Trigonal Co2AuCu2In from first principles

This crystal was built from Ni2AgCu2In (P3m1; itself made from Ni2In by substitution) by replacing Ni by Co, then replacing Ag by Au.

How was it computed?
The geometry is from PBEsol (VASP, 500 eV cutoff) under symmetry constraints. Single-point runs followed with r2SCAN (GPAW) and MS-B86bl (VASP). Values from the machine-learned potential PET-OMat-S follow a separate relaxation.

Computing times, on virtual CPUs of a shared AMD EPYC server
Method | k-points | One run
PBEsol (VASP) | 11×11×8 | not given
r2SCAN (GPAW) | 11×11×8 | 8.7 min on 8 CPUs
MS-B86bl (VASP) | 11×11×8 | not given
PET-OMat-S | n/a | under 1 s on 1 CPU
PBEsol+DMFT (w2dynamics) | 14×14×10 | not given
One run is the wall time to compute the 6-atom cell from scratch, at fixed geometry with those k-points, plus any analysis of its bands, orbitals and charges, which differs between methods. DMFT's k-points and times are for primitive cells, which can have fewer atoms, and one run covers its bands and all the iterations of its loop.

A machine-learned potential finds that this structure, once disturbed, distorts and gains at least 32 meV per atom. MS-B86bl is a meta-GGA “made simple”, meant for molecules on metals. The density of states is a broadened average over interpolated bands, and can be 20% or more from the value at the Fermi level itself. Bulk Co2AuCu2In was computed with parallel spins. At its relaxed geometry under PBEsol, the lower of two antiparallel starts ends within 15 meV per magnetic atom, so the true order is left open.

What does the calculation predict?
Formation energy (eV/atom): PBEsol gives 0.174, PET-OMat-S gives 0.178
Spin moment per atom (μB): PBEsol gives 0.36, r2SCAN gives 0.49, MS-B86bl gives 0.50
Volume per atom (Å³): PBEsol gives 13.36, PET-OMat-S gives 13.96
Density of states at E_F (states/eV per atom): PBEsol gives 1.04, r2SCAN gives 0.78, MS-B86bl gives 0.74

It has no band gap in PBEsol, and the states at the Fermi level are mainly Co d. Dynamical mean-field theory (PBEsol+DMFT in w2dynamics; U = 7.3 eV and J = 0.88 eV on Co d) describes the paramagnet at 600 K. Such results depend on U and J. The paramagnet is a Fermi liquid. It has a mass enhancement of 2.4 and unscreened d moments of up to 0.8 μB.

What is known of its stability?
At 0 K, PET-OMat-S finds almost no stiffness against one strain. In PBEsol it is unstable against its elements.

Where are the atoms?
The crystal is trigonal (P3m1). Its primitive cell in POSCAR format:
Co2AuCu2In
1.0
4.2056 0 0
-2.1028 3.6422 0
0 0 5.2346
Co Cu Au In
2 2 1 1
Direct
0.3333 0.6667 0.9906
0 0 0.6637
0.3333 0.6667 0.492
0.6667 0.3333 0.3446
0 0 0.1787
0.6667 0.3333 0.8305